Relaxed structures: Li7ZrO6

In Li7ZrO6, every Zr atom was replaced by Ti or Hf. Each began in the structure of Li7ZrO6, and the atoms and the lattice relaxed within its symmetry.

Li7ZrO6 (R3), relaxed in PBEsol (Quantum ESPRESSO):
{"group": "R3", "cell": {"a": 5.589, "c": 14.946}, "sites": [["Li", "3a", 0, 0, 0.3474], ["Li", "9b", 0.054, 0.7119, 0.2173], ["Li", "9b", 0.0582, 0.3787, 0.45], ["O", "9b", 0.0111, 0.6302, 0.7503], ["O", "9b", 0.0147, 0.303, 0.9151], ["Zr", "3a", 0, 0, 0.9994]]}
